Nb4ZnC2S (P-6m2)

Nb4ZnC2S was built from V4ZnC2S (P-6m2) by replacing V by Nb.

We optimised the atoms and lattice with plane-wave r2SCAN, keeping the symmetry. For comparison we relaxed it with the hybrid HSE06.

Computing times, on virtual CPUs of a shared AMD EPYC server
Method | k-points | One run
r2SCAN | 15×15×4 | 59 s on 1 CPU
r2SCAN+SOC | 15×15×4 | 2.6 min on 1 CPU
HSE06 | 12×12×3 | 42 s on 6 CPUs
One run is the wall time to compute the 8-atom cell from scratch, at fixed geometry with those k-points, plus any analysis of its bands, orbitals and charges, which differs between methods.

The formation energy's elemental references include diamond-cubic C and the S8 molecule. The resistivity is only the part that phonons cause in a perfect, ordered crystal, by the Boltzmann equation with harmonic phonons and no thermal expansion. In tests, half of 74 compounds measured 1.1 to 2 times r2SCAN's value, or 1.2 to 2.1 times PBEsol's, in part from their defects. A quarter measured more, carbides often several times as much, and a few about a third less than was computed. With a mean free path under about 3 nm a real metal's resistivity begins to saturate. That is left out, and may be why PBEsol puts titanium's and vanadium's about 25% high. Vanadium's is 60% high in r2SCAN, which makes its coupling too strong. The mean over directions is the inverse of the mean conductivity, and is near a polycrystal's value. HSE06 tends to make a metal's bands too wide and its moments too large, so a GGA is often nearer to measurement.

data_Nb4ZnC2S
_symmetry_space_group_name_H-M 'P-6m2'
_symmetry_Int_Tables_number 187
_cell_length_a 3.232
_cell_length_b 3.232
_cell_length_c 12.5
_cell_angle_alpha 90
_cell_angle_beta 90
_cell_angle_gamma 120
loop_
_atom_site_label
_atom_site_fract_x
_atom_site_fract_y
_atom_site_fract_z
C1 0.3333 0.6667 0.2612
S1 0 0 0.5
Nb1 0.6667 0.3333 0.3582
Nb2 0 0 0.1734
Zn1 0.6667 0.3333 0

Formation energy (eV/atom): r2SCAN gives −0.718, HSE06 gives −0.736
Volume per atom (Å³): r2SCAN gives 14.13, HSE06 gives 13.98
Resistivity from phonons at 300 K (mean over directions), in μΩ cm: r2SCAN gives 54.5

It has no band gap in r2SCAN, and the states at the Fermi level are mainly Nb d. It has none in HSE06 either. PBEsol in a DFT program disagrees on the resistivity from phonons at 300 K (mean over directions), giving 40.6 μΩ cm.

At 0 K, r2SCAN finds no imaginary vibration in a supercell of 400 atoms.